Relaxed structures: Ti3WIr2

In Ti3WIr2, every Ir atom was replaced by Ni, Pt or Au. Each began in the structure of Ti3WIr2, and the atoms and the lattice relaxed within its symmetry.

Ti3WPt2 (P4/mmm), relaxed in PBEsol:
{"group": "P4/mmm", "cell": {"a": 3.207, "c": 8.968}, "sites": [["Pt", "2h", 0.5, 0.5, 0.1609], ["Ti", "1a", 0, 0, 0], ["Ti", "2g", 0, 0, 0.3378], ["W", "1d", 0.5, 0.5, 0.5]]}

Ti3WAu2 (P4/mmm), spin-polarized, relaxed in PBEsol:
{"group": "P4/mmm", "cell": {"a": 3.145, "c": 9.873}, "sites": [["Au", "2h", 0.5, 0.5, 0.1782], ["Ti", "1a", 0, 0, 0], ["Ti", "2g", 0, 0, 0.3488], ["W", "1d", 0.5, 0.5, 0.5]]}

Ti3WNi2 (P4/mmm), held on the lattice of Ti3WIr2, relaxed in r2SCAN:
{"group": "P4/mmm", "cell": {"a": 3.118, "c": 9.347}, "sites": [["Ni", "2h", 0.5, 0.5, 0.1519], ["Ti", "1a", 0, 0, 0], ["Ti", "2g", 0, 0, 0.329], ["W", "1d", 0.5, 0.5, 0.5]]}

Ti3WNi2 (P4/mmm), held on the lattice of Ti3WIr2, relaxed in PBEsol:
{"group": "P4/mmm", "cell": {"a": 3.101, "c": 9.272}, "sites": [["Ni", "2h", 0.5, 0.5, 0.1533], ["Ti", "1a", 0, 0, 0], ["Ti", "2g", 0, 0, 0.3292], ["W", "1d", 0.5, 0.5, 0.5]]}
